Computed properties of La3Y3PSb5 (P1)

La3Y3PSb5 was derived from La6PSb5 (C2/m) by replacing 50% of the La by Y in an ordered pattern.

Method
r2SCAN: meta-GGA DFT (VASP), gave the structure
PBEsol: plane-wave DFT (VASP), relaxed for itself
PET-OMat-S: machine-learned potential, relaxed for itself

Computing times, on virtual CPUs of a shared Intel Xeon server
Method | k-points | One run
r2SCAN (VASP) | 5×5×4 | 4 min on 16 CPUs
PBEsol (VASP) | 5×5×4 | 2.9 min on 12 CPUs
TM (VASP) | 5×5×4 | 45 min on 6 CPUs
LAK (VASP) | 5×5×4 | 52 min on 6 CPUs
HSE06 (VASP) | 6×6×4 | 81 min on 16 CPUs
PET-OMat-S | n/a | under 1 s on 1 CPU
One run is the wall time to compute the 12-atom cell from scratch, at fixed geometry with those k-points, plus any analysis of its bands, orbitals and charges, which differs between methods. HSE06 (VASP) takes its exact exchange from every second k-point along each axis.

The formation energy's elemental references include orthorhombic P. The density of states is a broadened average over interpolated bands, and can be 20% or more from the value at the Fermi level itself. The k-mesh alone can make changes of about 3% in the density of states, so its trend here is hardly resolved.

Structure
Triclinic, P1 (No. 1), with a = 7.717 Å, b = 7.717 Å, c = 7.718 Å, α = 99.6°, β = 119.9°, γ = 99.7°
P (0.509, 0.505, 0.501)
Sb (0.999, 0.995, 0.991), (0.328, 0.996, 0.684), (0.669, 0.996, 0.320), (0.175, 0.505, 0.836), (0.820, 0.503, 0.167)
La (0.260, 0.745, 0.265), (0.740, 0.257, 0.738), (0.100, 0.257, 0.418)
Y (0.584, 0.743, 0.900), (0.418, 0.259, 0.101), (0.898, 0.740, 0.579)

Properties
Property | r2SCAN | PBEsol | PET-OMat-S
Formation energy (eV/atom) | −1.498 | −1.256 | −1.254
Volume per atom (Å³) | 31.29 | 29.84 | 31.11
Bulk modulus (GPa) | n/a | n/a | 56
Density of states within 0.4 eV of E_F (states/eV per atom) | 0.13 | 0.21 | n/a

It has no band gap in r2SCAN, and the states at the Fermi level are mainly Sb p, Y d and La d. It has none in HSE06 either.

Stability
At 0 K, PET-OMat-S finds no imaginary vibration at the zone centre. Its r2SCAN energy of mixing from La6PSb5 and Y6PSb5 in the C2/m structure is +14 meV/atom.